Relaxed structures: Y8Nb4Ir16GaSi11

A second Ga atom was put on Si sites at different distances from the first, in Ga-doped Y2NbIr4Si3. All runs used one cell of 40 atoms, in which the atoms and the lattice relaxed.

Y8Nb4Ir16GaSi11 (Imm2), relaxed in r2SCAN:
{"group": "Imm2", "cell": {"a": 8.182, "b": 8.2, "c": 20.756}, "sites": [["Ga", "2b", 0, 0.5, 0.6843], ["Ir", "2a", 0, 0, 0.0726], ["Ir", "2a", 0, 0, 0.5733], ["Ir", "2b", 0, 0.5, 0.0728], ["Ir", "2b", 0, 0.5, 0.5655], ["Ir", "4c", 0.2465, 0, 0.2516], ["Ir", "4c", 0.2492, 0.5, 0.2506], ["Ir", "4d", 0, 0.246, 0.7524], ["Ir", "4d", 0, 0.2508, 0.2499], ["Ir", "8e", 0.248, 0.2507, 0.9277], ["Nb", "4d", 0, 0.2464, 0.4984], ["Nb", "4d", 0, 0.2502, 0.0009], ["Si", "2a", 0, 0, 0.1881], ["Si", "2a", 0, 0, 0.6886], ["Si", "2b", 0, 0.5, 0.188], ["Si", "4c", 0.2483, 0, 0.9988], ["Si", "4c", 0.2492, 0.5, 0.0001], ["Si", "8e", 0.2491, 0.2498, 0.3125], ["Y", "2a", 0, 0, 0.3676], ["Y", "2a", 0, 0, 0.869], ["Y", "2b", 0, 0.5, 0.3691], ["Y", "2b", 0, 0.5, 0.8678], ["Y", "8e", 0.2497, 0.2479, 0.6319]]}

Y8Nb4Ir16GaSi11 (Imm2), relaxed in PBEsol:
{"group": "Imm2", "cell": {"a": 8.128, "b": 8.141, "c": 20.71}, "sites": [["Ga", "2a", 0, 0, 0.6836], ["Ir", "2a", 0, 0, 0.0728], ["Ir", "2a", 0, 0, 0.5654], ["Ir", "2b", 0, 0.5, 0.0727], ["Ir", "2b", 0, 0.5, 0.5734], ["Ir", "4c", 0.247, 0.5, 0.2516], ["Ir", "4c", 0.2492, 0, 0.2506], ["Ir", "4d", 0, 0.2492, 0.2499], ["Ir", "4d", 0, 0.2534, 0.7523], ["Ir", "8e", 0.248, 0.2492, 0.9277], ["Nb", "4d", 0, 0.2498, 0.0009], ["Nb", "4d", 0, 0.254, 0.4984], ["Si", "2a", 0, 0, 0.1876], ["Si", "2b", 0, 0.5, 0.1878], ["Si", "2b", 0, 0.5, 0.6884], ["Si", "4c", 0.2481, 0.5, 0.9987], ["Si", "4c", 0.2492, 0, 0.0002], ["Si", "8e", 0.249, 0.2502, 0.3129], ["Y", "2a", 0, 0, 0.3692], ["Y", "2a", 0, 0, 0.8679], ["Y", "2b", 0, 0.5, 0.3676], ["Y", "2b", 0, 0.5, 0.8689], ["Y", "8e", 0.2498, 0.252, 0.6318]]}

Y4Nb2Ir8GaSi5 (C2), close pair, relaxed in r2SCAN:
{"group": "C2", "cell": {"a": 11.609, "b": 11.614, "c": 11.894, "beta": 119.16}, "sites": [["Ga", "4c", 0.0598, 0.1244, 0.3684], ["Ir", "2b", 0, 0.254, 0.5], ["Ir", "2b", 0, 0.5007, 0.5], ["Ir", "2b", 0, 0.7491, 0.5], ["Ir", "2b", 0, 0.9963, 0.5], ["Ir", "4c", 0.0503, 0.6244, 0.8537], ["Ir", "4c", 0.0613, 0.1258, 0.8691], ["Ir", "4c", 0.1972, 0.3767, 0.1457], ["Ir", "4c", 0.1992, 0.8736, 0.1468], ["Ir", "4c", 0.2453, 0.4984, 0.4951], ["Ir", "4c", 0.2471, 0.7512, 0.4982], ["Nb", "2a", 0, 0.5005, 0], ["Nb", "2a", 0, 0.9965, 0], ["Nb", "4c", 0.245, 0.7519, 0.9943], ["Si", "2a", 0, 0.2519, 0], ["Si", "2a", 0, 0.7492, 0], ["Si", "4c", 0.063, 0.6255, 0.3765], ["Si", "4c", 0.186, 0.8745, 0.6233], ["Si", "4c", 0.1867, 0.3753, 0.6224], ["Si", "4c", 0.2472, 0.4997, 0.9969], ["Y", "4c", 0.005, 0.3756, 0.2629], ["Y", "4c", 0.0095, 0.874, 0.2659], ["Y", "4c", 0.2426, 0.6234, 0.7372], ["Y", "4c", 0.2429, 0.1264, 0.7347]]}

Y4Nb2Ir8GaSi5 (C2), close pair, relaxed in PBEsol:
{"group": "C2", "cell": {"a": 11.526, "b": 11.53, "c": 11.857, "beta": 119.03}, "sites": [["Ga", "4c", 0.0593, 0.6244, 0.867], ["Ir", "2a", 0, 0.0007, 0], ["Ir", "2a", 0, 0.2491, 0], ["Ir", "2a", 0, 0.4969, 0], ["Ir", "2a", 0, 0.7533, 0], ["Ir", "4c", 0.0502, 0.1245, 0.3537], ["Ir", "4c", 0.0614, 0.6257, 0.3692], ["Ir", "4c", 0.1974, 0.8767, 0.6458], ["Ir", "4c", 0.1993, 0.3736, 0.6472], ["Ir", "4c", 0.2456, 0.9986, 0.9952], ["Ir", "4c", 0.2473, 0.251, 0.9982], ["Nb", "2b", 0, 0.0004, 0.5], ["Nb", "2b", 0, 0.4961, 0.5], ["Nb", "4c", 0.2449, 0.2521, 0.4944], ["Si", "2b", 0, 0.2492, 0.5], ["Si", "2b", 0, 0.7521, 0.5], ["Si", "4c", 0.0626, 0.1255, 0.8757], ["Si", "4c", 0.1864, 0.3745, 0.1241], ["Si", "4c", 0.1869, 0.8753, 0.1229], ["Si", "4c", 0.2468, 0.9996, 0.4964], ["Y", "4c", 0.0052, 0.8756, 0.763], ["Y", "4c", 0.0094, 0.374, 0.7659], ["Y", "4c", 0.2427, 0.1236, 0.2375], ["Y", "4c", 0.243, 0.6262, 0.235]]}

Y4Nb2Ir8GaSi5 (Cmm2), far pair, relaxed in r2SCAN:
{"group": "Cmm2", "cell": {"a": 8.199, "b": 8.219, "c": 10.389}, "sites": [["Ga", "2a", 0, 0, 0.3697], ["Ir", "2a", 0, 0, 0.1324], ["Ir", "2b", 0, 0.5, 0.1478], ["Ir", "4c", 0.25, 0.25, 0.855], ["Ir", "4d", 0.2474, 0.5, 0.5044], ["Ir", "4e", 0, 0.253, 0.5046], ["Nb", "4e", 0, 0.2533, 0.9986], ["Si", "2b", 0, 0.5, 0.379], ["Si", "4c", 0.25, 0.25, 0.6245], ["Si", "4d", 0.2491, 0.5, 0.998], ["Y", "2a", 0, 0, 0.7366], ["Y", "2b", 0, 0.5, 0.7361], ["Y", "4c", 0.25, 0.25, 0.2641]]}

Y4Nb2Ir8GaSi5 (Cmm2), far pair, relaxed in PBEsol:
{"group": "Cmm2", "cell": {"a": 8.143, "b": 8.158, "c": 10.37}, "sites": [["Ga", "2a", 0, 0, 0.3684], ["Ir", "2a", 0, 0, 0.1324], ["Ir", "2b", 0, 0.5, 0.1481], ["Ir", "4c", 0.25, 0.25, 0.8549], ["Ir", "4d", 0.2479, 0.5, 0.5044], ["Ir", "4e", 0, 0.2525, 0.5046], ["Nb", "4e", 0, 0.2536, 0.9986], ["Si", "2b", 0, 0.5, 0.3785], ["Si", "4c", 0.25, 0.25, 0.6254], ["Si", "4d", 0.2489, 0.5, 0.998], ["Y", "2a", 0, 0, 0.737], ["Y", "2b", 0, 0.5, 0.7359], ["Y", "4c", 0.25, 0.25, 0.2639]]}
